Relaxed structures from a DFT study of Y on La's site in La2O3 (P-3m1)

They can include metastable forms and reference structures, such as a clean host or a free molecule. Learned potentials proposed many of the starting structures, and made any amorphous part.

A periodic cell (La23O36Y), relaxed in HSE06:
60
Lattice="7.8705 0 -6.1266 -3.9353 6.8161 -6.1266 3.9353 6.8161 6.1266" pbc="T T T"
O 1.959 5.702 -8.304
O 5.902 5.686 -8.3
O 3.937 9.088 -8.329
La 3.924 4.555 -7.651
La 5.881 7.95 -7.64
La 1.979 7.973 -7.639
O 7.853 0.072 -6.129
O 1.974 3.434 -6.147
O 5.976 3.378 -6.132
O -0.025 6.828 -6.097
O 3.941 6.831 -6.149
O 7.876 6.786 -6.097
O 1.985 10.216 -6.148
O 5.887 10.217 -6.147
La 3.962 2.267 -4.606
La -1.976 5.701 -4.605
La 1.962 5.675 -4.606
La 5.936 5.657 -4.611
La -0.031 9.071 -4.612
La 3.936 9.088 -4.596
La 7.879 9.083 -4.605
La 5.906 12.533 -4.61
Y 7.869 2.268 -4.503
O 5.981 1.189 -3.97
O 7.881 4.446 -3.971
O -0.009 4.548 -3.969
O 3.953 4.546 -3.969
O 5.909 7.944 -3.954
O -2.052 7.992 -3.973
O 1.961 7.951 -3.954
O 3.94 11.367 -3.953
O 7.86 11.371 -3.967
O 0.002 2.271 -2.22
O 3.943 2.273 -2.175
O 1.973 5.67 -2.168
O 5.929 5.676 -2.179
O 9.837 5.674 -2.174
O -0.014 9.069 -2.178
O 3.936 9.089 -2.161
O 7.878 9.097 -2.166
O 1.954 12.5 -2.166
La 1.944 1.157 -1.496
La -0.001 4.509 -1.495
La 3.95 4.55 -1.525
La 7.885 4.525 -1.514
La 1.967 7.942 -1.518
La 5.912 7.953 -1.518
La 9.871 7.965 -1.496
La 0 11.343 -1.524
La 3.927 11.368 -1.516
O 1.924 3.363 -0.017
O 3.95 6.795 -0.015
O 7.894 6.835 0.031
O 1.942 10.222 -0.013
La 1.954 5.659 1.521
La 5.904 5.69 1.523
La 3.935 9.086 1.506
O 3.933 4.527 2.16
O 1.969 7.939 2.157
O 5.914 7.961 2.156

A periodic cell (La23O36Y, charge -2), relaxed in HSE06:
60
Lattice="7.8705 0 -6.1266 -3.9353 6.8161 -6.1266 3.9353 6.8161 6.1266" pbc="T T T"
O 5.92 5.694 -8.332
O 3.938 9.089 -8.337
O 2.115 5.668 -8.242
La 1.869 7.962 -7.721
La 5.864 7.958 -7.66
La 3.987 4.536 -7.611
O 6.086 3.43 -6.171
O 5.885 10.114 -6.206
O 1.98 3.443 -6.138
O -0.021 6.847 -6.133
O 4.031 6.792 -6.086
O 7.877 6.793 -6.08
La 1.982 5.646 -4.627
La -2.021 5.717 -4.63
La 5.938 5.673 -4.587
La 3.934 9.035 -4.622
La -0.023 9.101 -4.642
La 7.874 9.099 -4.578
La 3.932 2.176 -4.524
Y 7.932 2.343 -4.542
La 5.834 12.629 -4.528
O 6.079 1.299 -4.03
O -0.025 4.579 -4.011
O 3.972 4.565 -3.954
O 1.951 7.933 -3.983
O -2.037 8.004 -3.997
O 3.987 11.24 -4.005
O 7.855 11.371 -3.957
O 7.88 4.487 -3.915
O 5.919 7.951 -3.905
O 0.005 2.291 -2.238
O 1.969 5.684 -2.19
O -0.019 9.055 -2.22
O 3.918 9.106 -2.16
O 3.887 2.442 -2.101
O 5.938 5.717 -2.14
O 9.819 5.678 -2.136
O 7.905 9.094 -2.124
O 1.853 12.412 -2.123
La 2.009 1.095 -1.573
La 3.968 11.496 -1.591
La 0.008 4.51 -1.509
La 7.866 4.502 -1.476
La 3.968 4.636 -1.488
La 1.967 7.96 -1.536
La 5.904 8.007 -1.482
La 9.917 7.97 -1.457
La -0.05 11.312 -1.501
O 3.873 6.867 -0.062
O 0.004 0.084 -0.022
O 5.927 3.408 -0.024
O 7.877 6.842 0.046
O 1.843 10.18 0.037
O 1.844 3.419 0.079
La 1.952 5.675 1.547
La 3.877 9.126 1.472
La 6.015 5.732 1.597
O 3.923 4.545 2.143
O 5.779 8.016 2.111
O 1.953 7.943 2.198

A periodic cell (La23O36Y, charge +1, net moment 1 μB), relaxed in HSE06:
60
Lattice="7.8705 0 -6.1266 -3.9353 6.8161 -6.1266 3.9353 6.8161 6.1266" pbc="T T T"
O 1.925 5.707 -8.311
O 5.917 5.65 -8.308
O 3.951 9.137 -8.345
La 3.892 4.59 -7.666
La 5.84 7.914 -7.664
La 2.018 7.987 -7.657
O 3.935 6.844 -6.201
O 1.99 10.202 -6.154
O 1.994 3.442 -6.147
O 6.053 3.372 -6.087
O -0.028 6.807 -6.097
O 7.872 6.79 -6.097
O 5.886 10.203 -6.14
La 3.993 2.278 -4.624
La -1.92 5.617 -4.584
La 1.98 5.653 -4.605
La 5.957 5.686 -4.598
La -0.055 9.024 -4.644
La 3.911 9.086 -4.588
La 7.845 9.095 -4.625
La 5.84 12.508 -4.588
Y 7.86 2.391 -4.493
O -2.148 7.934 -4.067
O 6.037 1.178 -4.009
O 0.019 4.508 -3.96
O 3.982 4.554 -3.98
O 1.951 7.933 -3.963
O 7.841 11.401 -3.991
O 7.916 4.522 -3.922
O 5.891 7.957 -3.944
O 3.903 11.365 -3.936
O 0.012 2.223 -2.203
O 3.976 2.278 -2.192
O 1.995 5.653 -2.162
O 5.937 5.697 -2.155
O -0.057 9.005 -2.223
O 7.866 9.132 -2.168
O 9.918 5.723 -2.094
O 3.913 9.083 -2.141
O 1.906 12.513 -2.134
La 0.004 11.234 -1.561
La 2.013 1.184 -1.533
La 0.025 4.49 -1.479
La 3.982 4.555 -1.529
La 7.905 4.563 -1.482
La 1.949 7.914 -1.53
La 5.9 7.975 -1.514
La 9.806 8.029 -1.529
La 3.903 11.367 -1.502
O 0.024 0.097 0.031
O 1.887 3.355 0.005
O 3.944 6.788 0.034
O 7.905 6.839 0.032
O 1.912 10.219 -0.022
La 1.985 5.691 1.541
La 5.873 5.686 1.531
La 3.951 9.055 1.516
O 3.925 4.48 2.156
O 1.945 7.965 2.167
O 5.947 7.961 2.151

A periodic cell (La23O36Y, charge +2), relaxed in DD-RSH-CAM:
60
Lattice="7.8705 0 -6.1266 -3.9353 6.8161 -6.1266 3.9353 6.8161 6.1266" pbc="T T T"
O 1.897 5.745 -8.387
O 5.9 5.683 -8.352
O 3.917 9.069 -8.415
La 3.91 4.582 -7.7
La 5.864 7.908 -7.648
La 2.033 7.939 -7.478
O 5.788 3.597 -6.231
O 3.902 6.851 -6.203
O 1.944 10.115 -6.166
O 2.079 3.455 -6.051
O 7.854 6.784 -6.112
O 0.07 6.892 -6.118
O 5.793 10.241 -6.083
O 7.265 0.546 -5.636
La 3.912 2.365 -4.758
O 6.311 1.093 -4.668
La -1.914 5.633 -4.56
La 5.955 5.651 -4.631
La 0.023 9.03 -4.582
La 7.85 9.07 -4.616
La 5.76 12.339 -4.624
Y 8.157 2.402 -4.511
La 1.99 5.64 -4.54
La 3.916 9.06 -4.526
O 7.847 11.388 -4.066
O 7.952 4.514 -3.966
O -1.987 7.935 -3.969
O 5.889 7.932 -3.951
O -0.008 4.534 -3.936
O 3.965 4.558 -3.942
O 1.985 7.904 -3.883
O 3.802 11.33 -3.865
O 4.112 2.217 -2.36
O 0.015 2.232 -2.164
O 5.934 5.649 -2.189
O 7.829 9.11 -2.189
O 1.991 5.605 -2.103
O 9.9 5.711 -2.086
O -0.019 9.033 -2.14
O 3.946 9.083 -2.089
O 1.861 12.603 -1.99
La 2.118 1.262 -1.603
La 4.017 4.524 -1.554
La 0.004 11.227 -1.556
La -0.034 4.518 -1.472
La 7.888 4.529 -1.528
La 1.973 7.895 -1.48
La 5.899 7.914 -1.531
La 9.789 8.032 -1.532
La 3.872 11.379 -1.48
O 7.778 6.756 0.043
O 1.972 10.23 -0.01
O 1.915 3.228 0.078
O 3.968 6.751 0.058
La 5.858 5.739 1.534
La 3.932 9.083 1.533
La 2.017 5.702 1.553
O 3.947 4.496 2.209
O 1.953 7.961 2.16
O 5.939 8.007 2.151

A periodic cell (La23O36Y), relaxed in DD-RSH-CAM:
60
Lattice="7.8705 0 -6.1266 -3.9353 6.8161 -6.1266 3.9353 6.8161 6.1266" pbc="T T T"
O 1.959 5.709 -8.308
O 5.899 5.686 -8.302
O 3.934 9.085 -8.343
La 3.919 4.556 -7.658
La 5.875 7.949 -7.648
La 1.981 7.977 -7.649
O 7.854 0.077 -6.13
O 1.977 3.435 -6.144
O 5.98 3.382 -6.131
O -0.025 6.83 -6.095
O 3.936 6.835 -6.147
O 7.874 6.785 -6.092
O 1.988 10.211 -6.147
O 5.885 10.213 -6.147
La 3.965 2.266 -4.602
La -1.977 5.707 -4.599
La 1.96 5.67 -4.596
La 5.938 5.657 -4.603
La -0.037 9.07 -4.603
La 3.938 9.089 -4.59
La 7.881 9.086 -4.594
La 5.909 12.535 -4.606
Y 7.866 2.268 -4.504
O 5.99 1.194 -3.97
O 7.882 4.435 -3.974
O -0.012 4.549 -3.968
O 3.954 4.546 -3.967
O 5.909 7.944 -3.951
O -2.065 8 -3.973
O 1.961 7.95 -3.954
O 3.94 11.368 -3.951
O 7.862 11.373 -3.966
O 0.001 2.273 -2.223
O 3.945 2.27 -2.178
O 1.976 5.667 -2.168
O 5.934 5.677 -2.179
O 9.833 5.675 -2.176
O -0.018 9.066 -2.179
O 3.935 9.086 -2.161
O 7.883 9.1 -2.165
O 1.955 12.498 -2.165
La 1.944 1.16 -1.498
La -0.002 4.513 -1.501
La 3.954 4.546 -1.53
La 7.887 4.517 -1.522
La 1.962 7.938 -1.526
La 5.92 7.957 -1.524
La 9.871 7.965 -1.496
La -0.006 11.343 -1.532
La 3.935 11.368 -1.524
O 1.918 3.363 -0.013
O 3.953 6.796 -0.017
O 7.896 6.83 0.035
O 1.942 10.222 -0.017
La 1.953 5.66 1.528
La 5.901 5.686 1.53
La 3.939 9.089 1.512
O 3.931 4.526 2.161
O 1.972 7.941 2.159
O 5.914 7.957 2.159

A periodic cell (La23O36Y, charge -2), relaxed in DD-RSH-CAM:
60
Lattice="7.8705 0 -6.1266 -3.9353 6.8161 -6.1266 3.9353 6.8161 6.1266" pbc="T T T"
O 5.92 5.694 -8.334
O 3.94 9.089 -8.342
O 2.117 5.67 -8.241
La 1.869 7.964 -7.726
La 5.862 7.958 -7.666
La 3.986 4.538 -7.617
O 6.09 3.433 -6.173
O 5.884 10.107 -6.21
O 1.979 3.444 -6.138
O -0.022 6.848 -6.133
O 4.037 6.791 -6.084
O 7.878 6.791 -6.079
La 1.982 5.644 -4.622
La -2.023 5.718 -4.625
La 5.94 5.673 -4.582
La 3.936 9.035 -4.617
La -0.024 9.101 -4.638
La 7.875 9.099 -4.572
La 3.933 2.177 -4.519
Y 7.932 2.344 -4.535
La 5.835 12.632 -4.524
O 6.084 1.304 -4.031
O -0.026 4.578 -4.009
O 3.973 4.568 -3.95
O 1.952 7.933 -3.983
O -2.042 8.006 -3.996
O 3.987 11.239 -4.007
O 7.856 11.369 -3.953
O 7.88 4.483 -3.913
O 5.92 7.95 -3.902
O 0.004 2.292 -2.24
O 1.969 5.684 -2.192
O -0.021 9.053 -2.224
O 3.917 9.104 -2.164
O 3.886 2.446 -2.099
O 5.939 5.718 -2.142
O 9.82 5.676 -2.137
O 7.906 9.095 -2.125
O 1.851 12.411 -2.123
La 2.009 1.095 -1.577
La 3.969 11.498 -1.597
La 0.008 4.509 -1.512
La 7.866 4.499 -1.481
La 3.969 4.639 -1.495
La 1.966 7.96 -1.542
La 5.903 8.008 -1.487
La 9.92 7.969 -1.461
La -0.05 11.308 -1.508
O 3.87 6.869 -0.065
O 0.004 0.083 -0.023
O 5.928 3.409 -0.025
O 7.877 6.844 0.049
O 1.838 10.175 0.039
O 1.841 3.422 0.084
La 3.877 9.125 1.478
La 1.951 5.675 1.553
La 6.016 5.732 1.602
O 3.921 4.543 2.146
O 5.777 8.016 2.11
O 1.953 7.942 2.202

A periodic cell (La23O36Y, charge +1, net moment 1 μB), relaxed in DD-RSH-CAM:
60
Lattice="7.8705 0 -6.1266 -3.9353 6.8161 -6.1266 3.9353 6.8161 6.1266" pbc="T T T"
O 5.918 5.646 -8.304
O 1.918 5.707 -8.313
O 3.952 9.14 -8.345
La 3.887 4.594 -7.673
La 5.84 7.912 -7.67
La 2.021 7.989 -7.663
O 3.932 6.844 -6.204
O 1.991 10.203 -6.156
O 1.993 3.443 -6.147
O 6.058 3.367 -6.085
O -0.031 6.807 -6.096
O 7.874 6.789 -6.096
O 5.884 10.205 -6.14
La 4.001 2.279 -4.622
La -1.916 5.623 -4.572
La 1.981 5.65 -4.599
La 5.96 5.688 -4.596
La -0.059 9.021 -4.639
La 3.907 9.085 -4.585
La 7.844 9.102 -4.624
La 5.831 12.504 -4.58
Y 7.868 2.392 -4.48
O -2.145 7.937 -4.055
O 6.047 1.176 -4.01
O 0.018 4.507 -3.953
O 3.985 4.556 -3.98
O 1.95 7.929 -3.96
O 7.839 11.408 -3.991
O 7.916 4.518 -3.922
O 5.89 7.96 -3.944
O 3.899 11.365 -3.931
O 0.012 2.215 -2.201
O 3.98 2.279 -2.197
O 1.996 5.649 -2.162
O 5.94 5.701 -2.16
O -0.055 9.005 -2.222
O 7.865 9.136 -2.173
O 9.915 5.723 -2.101
O 3.91 9.082 -2.144
O 1.9 12.515 -2.134
La -0.001 11.229 -1.569
La 2.022 1.187 -1.542
La 0.027 4.482 -1.477
La 3.988 4.558 -1.536
La 7.906 4.565 -1.488
La 1.948 7.911 -1.534
La 5.899 7.978 -1.52
La 9.798 8.028 -1.54
La 3.896 11.366 -1.503
O 0.018 0.089 0.023
O 1.89 3.351 0.003
O 3.946 6.789 0.036
O 7.906 6.84 0.033
O 1.909 10.223 -0.022
La 1.984 5.692 1.544
La 5.869 5.685 1.538
La 3.954 9.054 1.525
O 3.922 4.478 2.157
O 1.943 7.968 2.166
O 5.953 7.962 2.152
